Relaxed structures: Mg2Rh

In Mg2Rh, a fraction x of the Rh atoms was replaced by Au. Every composition used one cell of 12 atoms with 4 of these sites, and the atoms and the lattice relaxed.

Mg2Rh (C2/m), relaxed in r2SCAN (VASP):
{"group": "C2/m", "cell": {"a": 4.49, "b": 4.489, "c": 5.487, "beta": 114.01}, "sites": [["Mg", "4i", 0.1432, 0.5, 0.287], ["Rh", "2a", 0, 0, 0]]}

Mg2Rh (C2/m), relaxed in PBEsol (VASP):
{"group": "C2/m", "cell": {"a": 4.468, "b": 4.468, "c": 5.526, "beta": 113.72}, "sites": [["Mg", "4i", 0.1426, 0.5, 0.2859], ["Rh", "2a", 0, 0, 0]]}

Mg8Rh3Au (C2/m), relaxed in PBEsol (VASP):
{"group": "C2/m", "cell": {"a": 8.981, "b": 8.98, "c": 5.606, "beta": 113.54}, "sites": [["Au", "2a", 0, 0, 0], ["Mg", "4i", 0.1726, 0.5, 0.713], ["Mg", "4i", 0.1842, 0, 0.7132], ["Mg", "8j", 0.0726, 0.2557, 0.2906], ["Rh", "2b", 0, 0.5, 0], ["Rh", "4e", 0.25, 0.25, 0]]}

Mg4RhAu (P2/m), relaxed in r2SCAN (VASP):
{"group": "P2/m", "cell": {"a": 4.62, "b": 4.611, "c": 5.479, "beta": 114.89}, "sites": [["Au", "1a", 0, 0, 0], ["Mg", "2m", 0.354, 0, 0.7078], ["Mg", "2n", 0.1498, 0.5, 0.2998], ["Rh", "1e", 0.5, 0.5, 0]]}

Mg4RhAu (P2/m), relaxed in PBEsol (VASP):
{"group": "P2/m", "cell": {"a": 4.614, "b": 4.605, "c": 5.469, "beta": 114.9}, "sites": [["Au", "1a", 0, 0, 0], ["Mg", "2m", 0.3538, 0, 0.7076], ["Mg", "2n", 0.1499, 0.5, 0.3001], ["Rh", "1e", 0.5, 0.5, 0]]}

Mg8RhAu3 (C2/m), relaxed in PBEsol (VASP):
{"group": "C2/m", "cell": {"a": 9.49, "b": 9.487, "c": 5.341, "beta": 116.39}, "sites": [["Au", "2a", 0, 0, 0], ["Au", "4e", 0.25, 0.25, 0], ["Mg", "4i", 0.1686, 0.5, 0.6978], ["Mg", "4i", 0.1796, 0, 0.6933], ["Mg", "8j", 0.0753, 0.2563, 0.3009], ["Rh", "2b", 0, 0.5, 0]]}

Mg2Au (C2/m), relaxed in r2SCAN (VASP):
{"group": "C2/m", "cell": {"a": 4.855, "b": 4.85, "c": 5.293, "beta": 117.18}, "sites": [["Au", "2a", 0, 0, 0], ["Mg", "4i", 0.1537, 0.5, 0.3073]]}

Mg2Au (C2/m), relaxed in PBEsol (VASP):
{"group": "C2/m", "cell": {"a": 4.852, "b": 4.846, "c": 5.275, "beta": 117.29}, "sites": [["Au", "2a", 0, 0, 0], ["Mg", "4i", 0.1539, 0.5, 0.3077]]}
